Orthorhombic Pr2Ag2ZnHgGa4 from first principles

This crystal was built from LaCuZnGa2 (I-4m2) by replacing Cu by Ag, then replacing 50% of the Zn by Hg in an ordered pattern, then replacing La by Pr.

How was it computed?
Structure relaxed by PBEsol in the program VASP. Relaxed separately: the machine-learned potential PET-OMat-S.

Computing times, on virtual CPUs of a shared AMD EPYC server
Method | k-points | One run
PBEsol (VASP) | 6×6×5 | 18 min on 16 CPUs
PET-OMat-S | n/a | under 1 s on 1 CPU
One run is the wall time to compute the 10-atom cell from scratch, at fixed geometry with those k-points, plus any analysis of its bands, orbitals and charges, which differs between methods.

PBEsol: Without U the 4f levels lie too near the Fermi level. The density of states is a broadened average over interpolated bands, and can be 20% or more from the value at the Fermi level itself. The spins were started parallel, and another order may lie lower.

Where are the atoms?
data_Pr2Ag2ZnHgGa4
_symmetry_space_group_name_H-M 'C222'
_symmetry_Int_Tables_number 21
_cell_length_a 6.118
_cell_length_b 10.675
_cell_length_c 6.08
_cell_angle_alpha 90
_cell_angle_beta 90
_cell_angle_gamma 90
loop_
_atom_site_label
_atom_site_fract_x
_atom_site_fract_y
_atom_site_fract_z
Ag1 0 0 0
Ag2 0 0.5 0.5
Hg1 0 0.5 0
Zn1 0 0 0.5
Ga1 0.2374 0.137 0.2608
Pr1 0.25 0.75 0.2475

What does the calculation predict?
Property | PBEsol | PET-OMat-S
Formation energy (eV/atom) | −0.410 | −0.432
Spin moment per atom (μB) | 0.44 | n/a
Volume per atom (Å³) | 19.85 | 21.06
Bulk modulus (GPa) | n/a | 72
Density of states at E_F (states/eV per atom) | 1.81 | n/a

It has no band gap in PBEsol, and the states at the Fermi level are mainly Pr f. PBEsol in our DFT code has no result, as it didn't converge within the allowed steps. rVV10+U in our DFT code has no result, as it didn't converge within the allowed steps.

What is known of its stability?
At 0 K, PET-OMat-S finds no imaginary vibration in a supercell of 80 atoms.